Relaxed structures: GeAs2

In GeAs2, every As atom was replaced by Sb or Bi. Each began in the structure of GeAs2, and the atoms and the lattice relaxed within its symmetry.

GeAs2 (Pbam), relaxed in rev-vdW-DF2 (VASP):
{"group": "Pbam", "cell": {"a": 10.233, "b": 14.774, "c": 3.791}, "sites": [["As", "4g", 0.1389, 0.2973, 0], ["As", "4g", 0.2285, 0.5365, 0], ["As", "4h", 0.0678, 0.9051, 0.5], ["As", "4h", 0.1043, 0.612, 0.5], ["Ge", "4g", 0.0754, 0.1369, 0], ["Ge", "4h", 0.2096, 0.7683, 0.5]]}

GeSb2 (Pbam), relaxed in rev-vdW-DF2 (VASP):
{"group": "Pbam", "cell": {"a": 10.804, "b": 15.809, "c": 4.207}, "sites": [["Ge", "4g", 0.077, 0.132, 0], ["Ge", "4h", 0.2065, 0.7642, 0.5], ["Sb", "4g", 0.1408, 0.2944, 0], ["Sb", "4g", 0.2278, 0.5255, 0], ["Sb", "4h", 0.069, 0.9068, 0.5], ["Sb", "4h", 0.0885, 0.61, 0.5]]}

GeBi2 (Pbam), relaxed in rev-vdW-DF2 (VASP):
{"group": "Pbam", "cell": {"a": 10.952, "b": 16.464, "c": 4.381}, "sites": [["Bi", "4g", 0.1437, 0.2893, 0], ["Bi", "4g", 0.22, 0.5233, 0], ["Bi", "4h", 0.0706, 0.9062, 0.5], ["Bi", "4h", 0.0766, 0.6121, 0.5], ["Ge", "4g", 0.0798, 0.1281, 0], ["Ge", "4h", 0.2019, 0.7613, 0.5]]}
